Relaxed structures: AlN

One point defect at a time was put into strained AlN: N vacancy; Al vacancy. The perfect cell has 32 atoms. Its lattice was held, and the atoms relaxed.

AlN (R-3m), under +0.8% of biaxial strain in the (111) plane, relaxed in PBEsol (VASP):
{"group": "R-3m", "cell": {"a": 2.875, "c": 7.0}, "sites": [["Al", "3a", 0, 0, 0], ["N", "3b", 0, 0, 0.5]]}

A neutral N vacancy in AlN (R-3m), under +0.8% of biaxial strain in the (111) plane, 32-atom cell, spin-polarized, relaxed in PBEsol (VASP):
{"group": "R-3m", "cell": {"a": 11.5, "c": 7.0}, "sites": [["Al", "3a", 0, 0, 0], ["Al", "9e", 0, 0.5, 0], ["Al", "18f", 0, 0.2498, 0], ["Al", "18h", 0.0839, 0.1679, 0.6643], ["N", "9d", 0, 0.5, 0.5], ["N", "18g", 0, 0.2521, 0.5], ["N", "18h", 0.0829, 0.1658, 0.1681]]}

A neutral Al vacancy in AlN (R-3m), under +0.8% of biaxial strain in the (111) plane, 32-atom cell, spin-polarized, relaxed in PBEsol (VASP):
{"group": "R-3m", "cell": {"a": 11.5, "c": 7.0}, "sites": [["Al", "9e", 0, 0.5, 0], ["Al", "18f", 0, 0.2442, 0], ["Al", "18h", 0.0812, 0.1625, 0.6749], ["N", "3b", 0, 0, 0.5], ["N", "9d", 0, 0.5, 0.5], ["N", "18g", 0, 0.2499, 0.5], ["N", "18h", 0.087, 0.1741, 0.1739]]}
